Relaxed structures: MoReS4

A uniaxial stress strained MoReS4 along [010]. Positive strain is tensile. Indices refer to the conventional cell of the ordered crystal (Pmma). On the hexagonal axes of the simpler crystal in which Mo and Re aren't told apart, [010] is of the type <11-20>. The atoms and the rest of the lattice relaxed, so that the only stress is the imposed one.

MoReS4 (Pmma), -1.5% uniaxial strain along [010], relaxed in PBE+D3(BJ) (VASP):
{"group": "Pmma", "cell": {"a": 12.115, "b": 3.063, "c": 5.462}, "sites": [["Mo", "2e", 0.25, 0, 0.684], ["Re", "2f", 0.25, 0.5, 0.1459], ["S", "4i", 0.1236, 0, 0.335], ["S", "4j", 0.1137, 0.5, 0.8327]]}

MoReS4 (Pmma), +1.5% uniaxial strain along [010], relaxed in PBE+D3(BJ) (VASP):
{"group": "Pmma", "cell": {"a": 12.005, "b": 3.157, "c": 5.427}, "sites": [["Mo", "2e", 0.25, 0, 0.6818], ["Re", "2f", 0.25, 0.5, 0.1473], ["S", "4i", 0.1236, 0, 0.3313], ["S", "4j", 0.1146, 0.5, 0.8298]]}

MoReS4 (Pmma), +3% uniaxial strain along [010], relaxed in PBE+D3(BJ) (VASP):
{"group": "Pmma", "cell": {"a": 11.95, "b": 3.203, "c": 5.411}, "sites": [["Mo", "2e", 0.25, 0, 0.6803], ["Re", "2f", 0.25, 0.5, 0.1483], ["S", "4i", 0.1238, 0, 0.329], ["S", "4j", 0.1152, 0.5, 0.8283]]}

MoReS4 (Pmma), +3% uniaxial strain along [010], other dimensions held, relaxed in PBE+D3(BJ) (VASP):
{"group": "Pmma", "cell": {"a": 12.061, "b": 3.203, "c": 5.444}, "sites": [["Mo", "2e", 0.25, 0, 0.6809], ["Re", "2f", 0.25, 0.5, 0.1478], ["S", "4i", 0.1253, 0, 0.3296], ["S", "4j", 0.1165, 0.5, 0.829]]}
